Crystal record: BaSrY2O5 (P-1)

This crystal was built from Ba2Y2O5 (C2/m) by replacing 50% of the Ba by Sr in an ordered pattern, then rearranging the Sr and Ba atoms into a pattern of space group P-1.

Method
HSE06: hybrid DFT (VASP), gave the structure
r2SCAN: meta-GGA DFT (VASP), relaxed for itself
SevenNet-l3i5+D3(BJ): machine-learned potential, relaxed for itself

Computing times, on virtual CPUs of a shared Intel Xeon server
Method | k-points | One run
HSE06 (VASP) | 2×2×2 | 16 min on 16 CPUs
r2SCAN (VASP) | 3×3×3 | 5 min on 6 CPUs
TM (VASP) | 3×3×3 | 31 min on 4 CPUs
M06 (VASP) | 2×2×2 | 20 min on 16 CPUs
SevenNet-l3i5+D3(BJ) | n/a | 1.2 s on 1 CPU
One run is the wall time to compute the 18-atom cell from scratch, at fixed geometry with those k-points, plus any analysis of its bands, orbitals and charges, which differs between methods. Semilocal runs correct the energies, forces and stresses of HSE06 (VASP) for a coarse k-mesh, and a single run's time leaves them out.

The HSE06 k-mesh is coarse, which can put its gap about 0.1 eV off.

Structure
data_BaSrY2O5
_symmetry_space_group_name_H-M 'P-1'
_symmetry_Int_Tables_number 2
_cell_length_a 6.456
_cell_length_b 6.51
_cell_length_c 8.182
_cell_angle_alpha 107.38
_cell_angle_beta 106.56
_cell_angle_gamma 101.79
loop_
_atom_site_label
_atom_site_fract_x
_atom_site_fract_y
_atom_site_fract_z
O1 0.5 0 0
O2 0 0.5 0.5
O3 0.2886 0.5668 0.2931
O4 0.1722 0.9227 0.1783
O5 0.7011 0.512 0.141
O6 0.2122 0.0169 0.6379
Y1 0.4556 0.736 0.1462
Y2 0.0327 0.7586 0.3464
Sr1 0.9428 0.1901 0.1759
Ba1 0.538 0.3016 0.3258

Properties
Band gap (eV): HSE06 gives 4.61, r2SCAN gives 3.53
Formation energy (eV/atom): HSE06 gives −3.268, r2SCAN gives −3.440, SevenNet-l3i5+D3(BJ) gives −3.191
Volume per atom (Å³): HSE06 gives 16.58, r2SCAN gives 16.70, SevenNet-l3i5+D3(BJ) gives 16.82
Bulk modulus (GPa): SevenNet-l3i5+D3(BJ) gives 103

In HSE06 the gap is indirect; the valence edge is mainly O p.

Stability
At 0 K, SevenNet-l3i5+D3(BJ) finds no imaginary vibration in a supercell of 72 atoms.